Relaxed structures: PbO

Biaxial strain was applied to a sheet of PbO in its plane. Positive strain is tensile. Only the atoms relaxed in the strained cells.

A sheet of PbO, -2% biaxial strain in its plane, relaxed in PBE (VASP):
4
Lattice="3.9668 0 0 0 3.9668 0 0 0 15.4387" pbc="T T F"
Pb 2.975 2.975 6.491
O 2.975 0.992 7.719
O 0.992 2.975 7.719
Pb 0.992 0.992 8.948

A sheet of PbO, -1% biaxial strain in its plane, relaxed in PBE (VASP):
4
Lattice="4.0073 0 0 0 4.0073 0 0 0 15.4387" pbc="T T F"
Pb 3.005 3.005 6.506
O 3.005 1.002 7.719
O 1.002 3.005 7.719
Pb 1.002 1.002 8.933

A sheet of PbO, +1% biaxial strain in its plane, relaxed in PBE (VASP):
4
Lattice="4.0882 0 0 0 4.0882 0 0 0 15.4387" pbc="T T F"
Pb 3.066 3.066 6.537
O 3.066 1.022 7.719
O 1.022 3.066 7.719
Pb 1.022 1.022 8.901

A sheet of PbO, +2% biaxial strain in its plane, relaxed in PBE (VASP):
4
Lattice="4.1287 0 0 0 4.1287 0 0 0 15.4387" pbc="T T F"
Pb 3.097 3.097 6.554
O 3.097 1.032 7.719
O 1.032 3.097 7.719
Pb 1.032 1.032 8.884
